Computed properties of Co2Pt2Ni5 (C2/m)

The starting structure is a calculated one from the Alexandria database (agm003316793).

Our DFT code relaxed the cell in r2SCAN, with our DFT code's soft PAW datasets, plane waves to 500 eV, Gaussian smearing of 0.1 eV. A copy was also relaxed with the hybrid HSE06 (our DFT code) and PBEsol (our DFT code).

Computing times, on virtual CPUs of a shared AMD EPYC server
Method | k-points | One run
r2SCAN (our DFT code) | 9×9×6 | 2.6 min on 2 CPUs
PBEsol (our DFT code) | 9×9×6 | 98 s on 2 CPUs
rMS-RPBEl (VASP) | 9×9×6 | not given
r2SCAN (our DFT code, second run) | 9×9×6 | 88 s on 2 CPUs
HSE12 (our DFT code) | 9×9×6 | 4.2 min on 16 CPUs
HSE06 (our DFT code) | 9×9×6 | 6.4 min on 16 CPUs
PBEsol+DMFT (w2dynamics) | 10×10×6 | not given
One run is the wall time to compute the 9-atom cell from scratch, at fixed geometry with those k-points, plus any analysis of its bands, orbitals and charges, which differs between methods. DMFT's k-points and times are for primitive cells, which can have fewer atoms, and one run covers its bands and all the iterations of its loop.

r2SCAN tends to overstate a metal's moments. HSE06 tends to make a metal's bands too wide and its moments too large, so a GGA is often nearer to measurement. The density of states is a broadened average over interpolated bands, and can be 20% or more from the value at the Fermi level itself. Bulk Co2Pt2Ni5 was computed with parallel spins. At its relaxed geometry under PBEsol, the lower of two antiparallel starts ends about 55 meV per magnetic atom higher, and no other order was tried.

Formation energy (eV/atom): r2SCAN gives −0.066, HSE06 gives −0.288, PBEsol gives −0.041
Spin moment per atom (μB): r2SCAN gives 0.94, HSE06 gives 1.09, PBEsol gives 0.85
Volume per atom (Å³): r2SCAN gives 11.80, HSE06 gives 12.66, PBEsol gives 11.56
Bulk modulus (GPa): r2SCAN gives 221, PBEsol gives 241
Density of states within 0.4 eV of E_F (states/eV per atom): r2SCAN gives 0.98, HSE06 gives 0.26, PBEsol gives 1.30

It has no band gap in r2SCAN, and the states at the Fermi level are mainly Ni d and Co d. It has none in HSE06 either. Dynamical mean-field theory (PBEsol+DMFT in w2dynamics; U = 7.3 eV and J = 0.88 eV on Co d; U = 8.5 eV and J = 0.93 eV on Ni d) describes the paramagnet at 600 K. Such results depend on U and J. The paramagnet is a metal whose quasiparticles are damped, so its mass enhancement is rough. It has a mass enhancement of 2.9 and unscreened d moments of up to 1.4 μB.

At 0 K, PBEsol finds no imaginary vibration at the zone centre.

The crystal is monoclinic (C2/m). Its primitive cell in POSCAR format:
Co2Pt2Ni5
1.0
5.391 -1.8155 -0.0008
5.391 1.8155 -0.0008
-1.8183 0 5.4271
Co Ni Pt
2 5 2
Direct
0.1166 0.1166 0.6752
0.8834 0.8834 0.3248
0 0 0
0.2259 0.2259 0.3312
0.7741 0.7741 0.6688
0.328 0.328 0.9994
0.672 0.672 0.0006
0.4433 0.4433 0.6728
0.5567 0.5567 0.3272